Tetragonal Ti4Pd4Cu4Ga2AlIn from first principles

This crystal was modelled from Zr2Pd2Cu2GaAl (P-4m2) by replacing 50% of the Al by In in an ordered pattern, then replacing Zr by Ti.

How was it computed?
The geometry is from r2SCAN (VASP, 500 eV cutoff) under symmetry constraints. Values from the machine-learned potential PET-OMAD-S and SOGGA11 (VASP) follow a separate relaxation.

Computing times, on virtual CPUs of a shared Intel Xeon server
Method | k-points | One run
r2SCAN (VASP) | 5×5×5 | not given
r2SCAN (GPAW) | 5×5×5 | 19 min on 8 CPUs
SOGGA11 (VASP) | 5×5×5 | not given
PET-OMAD-S | n/a | under 1 s on 1 CPU
One run is the wall time to compute the 16-atom cell from scratch, at fixed geometry with those k-points, plus any analysis of its bands, orbitals and charges, which differs between methods.

SOGGA11 is a GGA of the Minnesota family, which keeps the gradient expansion to second order and was otherwise fitted to molecules. The density of states is a broadened average over interpolated bands, and can be 20% or more from the value at the Fermi level itself.

What does the calculation predict?
Method | Formation energy (eV/atom) | Volume per atom (Å³) | Bulk modulus (GPa) | Density of states within 0.4 eV of E_F (states/eV per atom)
r2SCAN | −0.493 | 14.60 | n/a | 0.46
PET-OMAD-S | −0.487 | 14.35 | 144 | n/a
SOGGA11 | −0.475 | 15.39 | n/a | 0.52

It has no band gap in r2SCAN.

What is known of its stability?
At 0 K, PET-OMAD-S finds no imaginary vibration in a supercell of 64 atoms.

Where are the atoms?
The crystal is tetragonal (I-42m). Its primitive cell in extended XYZ format, in Å:
16
Lattice="-4.3704 4.3704 0 -4.3704 -4.3704 0 4.3704 0 6.1135" pbc="T T T"
In 0 0 3.057
Al -4.37 0 3.057
Cu 0 2.302 4.624
Cu 0 -2.302 4.624
Cu -6.438 0 1.49
Cu -2.302 0 1.49
Ga -2.185 -2.185 0
Ga -2.185 2.185 0
Ti 0 0 0.062
Ti 0 0 6.052
Ti -2.185 -2.185 3.057
Ti -2.185 2.185 3.057
Pd -4.37 -2.058 1.495
Pd -4.37 2.058 1.495
Pd 2.313 0 4.619
Pd -2.313 0 4.619